Relaxed structures: InSbTe2

Films of InSbTe2 with (10-10) faces were cut to different thicknesses. Each has the bulk's composition, and bare surfaces. Indices refer to the conventional cell of the ordered crystal (R-3m). The in-plane lattice was held at the bulk's, and all atoms relaxed.

InSbTe2 (R-3m), relaxed in PBEsol (our DFT code):
{"group": "R-3m", "cell": {"a": 4.416, "c": 21.889}, "sites": [["In", "3a", 0, 0, 0], ["Sb", "3b", 0, 0, 0.5], ["Te", "6c", 0, 0, 0.2465]]}

The (10-10) surface of InSbTe2 (R-3m), 3.8 Å film, relaxed in PBEsol (our DFT code):
12
Lattice="21.8883 0 0 0 4.4157 0 0 0 15.5515" pbc="T T F"
Te 3.541 2.208 5.704
Sb 19.006 2.208 6.568
Te 12.502 2.208 7.374
Te 20.629 0 7.616
In 6.043 2.208 7.722
Sb 3.648 0 7.776
In 14.592 0 7.776
In 1.253 2.208 7.829
Te 8.556 0 7.935
Te 16.682 2.208 8.177
Sb 10.178 2.208 8.984
Te 3.755 2.208 9.847

The (10-10) surface of InSbTe2 (R-3m), 3.8 Å film, relaxed in r2SCAN (VASP):
12
Lattice="22.2344 0 0 0 4.4718 0 0 0 15.5515" pbc="T T F"
Te 3.535 2.236 5.683
Sb 19.167 2.236 6.588
Te 12.738 2.236 7.24
Te 20.738 0 7.633
In 6.101 2.236 7.645
Sb 3.706 0 7.776
In 14.823 0 7.776
Te 8.908 0 7.919
In 1.31 2.236 7.906
Te 16.908 2.236 8.312
Sb 10.479 2.236 8.964
Te 3.877 2.236 9.868

The (10-10) surface of InSbTe2 (R-3m), 5.1 Å film, relaxed in PBEsol (our DFT code):
16
Lattice="21.8883 0 0 0 4.4157 0 0 0 16.8273" pbc="T T F"
Te 1.313 2.208 6.449
In 7.831 2.208 6.774
Te 12.972 2.208 6.811
Te 19.129 0 6.896
Sb 16.937 2.208 7.243
Sb 3.053 0 7.596
In 14.714 0 7.894
Te 9.412 0 8.224
Te 5.18 2.208 8.604
In 21.766 2.208 8.933
Sb 11.539 2.208 9.231
Sb 19.543 0 9.584
Te 17.351 2.208 9.931
Te 1.62 0 10.016
In 6.761 0 10.053
Te 13.279 0 10.378

The (10-10) surface of InSbTe2 (R-3m), 5.1 Å film, relaxed in r2SCAN (VASP):
16
Lattice="22.2344 0 0 0 4.4718 0 0 0 16.8273" pbc="T T F"
Te 1.475 2.236 6.392
In 7.928 2.236 6.704
Te 19.276 0 6.817
Te 13.077 2.236 6.847
Sb 17.103 2.236 7.365
Sb 3.187 0 7.558
In 14.834 0 7.945
Te 9.446 0 8.199
Te 5.377 2.236 8.629
In 22.223 2.236 8.883
Sb 11.636 2.236 9.269
Sb 19.954 0 9.462
Te 1.746 0 9.98
Te 17.781 2.236 10.01
In 6.895 0 10.124
Te 13.348 0 10.435

The (10-10) surface of InSbTe2 (R-3m), 6.4 Å film, relaxed in PBEsol (our DFT code):
20
Lattice="21.8883 0 0 0 4.4157 0 0 0 18.103" pbc="T T F"
Sb 19.656 2.208 5.486
Te 16.991 2.208 5.998
Te 13.176 2.208 6.904
Te 20.601 0 7.159
Te 9.392 0 7.526
In 6.701 2.208 7.481
Te 3.572 2.208 8.116
Sb 17.365 0 8.205
In 14.309 0 8.311
In 0 2.208 9.052
Sb 10.944 2.208 9.052
In 7.579 0 9.792
Sb 4.523 0 9.898
Te 18.316 2.208 9.987
Te 12.497 0 10.577
In 15.187 2.208 10.622
Te 1.287 0 10.944
Te 8.712 2.208 11.199
Te 4.898 2.208 12.105
Sb 2.232 2.208 12.617

The (10-10) surface of InSbTe2 (R-3m), 7.7 Å film, relaxed in PBEsol (our DFT code):
24
Lattice="21.8883 0 0 0 4.4157 0 0 0 19.3788" pbc="T T F"
Te 13.14 2.208 6.343
Te 1.993 2.208 6.416
In 7.373 2.208 6.788
In 15.013 0 7.003
Sb 17.578 2.208 7.225
Sb 3.373 0 7.678
Te 9.233 0 7.701
Te 19.41 0 7.923
Sb 11.262 2.208 8.594
In 21.834 2.208 8.898
Te 5.435 2.208 9.216
Te 13.011 0 9.724
Te 16.173 2.208 9.655
Te 1.861 0 10.162
In 7.35 0 10.481
Sb 17.922 0 10.785
Te 9.775 2.208 11.456
Sb 3.923 2.208 11.701
Te 19.952 2.208 11.678
Sb 11.607 0 12.154
In 14.172 2.208 12.376
In 21.812 0 12.591
Te 5.303 0 12.963
Te 16.044 0 13.036

The (10-10) surface of InSbTe2 (R-3m), 7.7 Å film, relaxed in r2SCAN (VASP):
24
Lattice="22.2344 0 0 0 4.4718 0 0 0 19.3788" pbc="T T F"
Te 13.211 2.236 6.288
Te 1.992 2.236 6.381
In 7.56 2.236 6.681
In 15.131 0 6.916
Sb 17.851 2.236 7.148
Te 9.419 0 7.649
Sb 3.307 0 7.686
Te 19.683 0 7.767
Sb 11.444 2.236 8.59
In 22.106 2.236 8.943
Te 5.613 2.236 9.214
Te 16.472 2.236 9.6
Te 13.174 0 9.779
Te 1.798 0 10.164
In 7.54 0 10.435
Sb 18.202 0 10.789
Te 9.963 2.236 11.611
Sb 4.105 2.236 11.693
Te 20.226 2.236 11.73
Sb 11.795 0 12.23
In 14.515 2.236 12.462
In 22.086 0 12.697
Te 5.42 0 12.997
Te 16.435 0 13.09
